Relaxed structures: KCl

Superlattices of KCl and RbCl were built with (001) interfaces. Each has n planes of K and then n of Rb, and n was varied. Each stands free: its atoms and lattice relaxed, so the two kinds of layer share one in-plane lattice. The two pure crystals are given unstrained, in the same structure.

RbKCl2 (P4/mmm), 1 + 1 superlattice, relaxed in PBE (GPAW):
{"group": "P4/mmm", "cell": {"a": 3.905, "c": 7.825}, "sites": [["Cl", "2h", 0.5, 0.5, 0.2583], ["K", "1b", 0, 0, 0.5], ["Rb", "1a", 0, 0, 0]]}

RbKCl2 (P4/mmm), 2 + 2 superlattice, relaxed in PBE (GPAW):
{"group": "P4/mmm", "cell": {"a": 3.906, "c": 15.651}, "sites": [["Cl", "1c", 0.5, 0.5, 0], ["Cl", "1d", 0.5, 0.5, 0.5], ["Cl", "2h", 0.5, 0.5, 0.2575], ["K", "2g", 0, 0, 0.3783], ["Rb", "2g", 0, 0, 0.1284]]}

RbKCl2 (P4/mmm), 3 + 3 superlattice, relaxed in PBE (GPAW):
{"group": "P4/mmm", "cell": {"a": 3.906, "c": 23.477}, "sites": [["Cl", "2h", 0.5, 0.5, 0.0856], ["Cl", "2h", 0.5, 0.5, 0.2573], ["Cl", "2h", 0.5, 0.5, 0.4189], ["K", "1b", 0, 0, 0.5], ["K", "2g", 0, 0, 0.3378], ["Rb", "1a", 0, 0, 0], ["Rb", "2g", 0, 0, 0.1712]]}
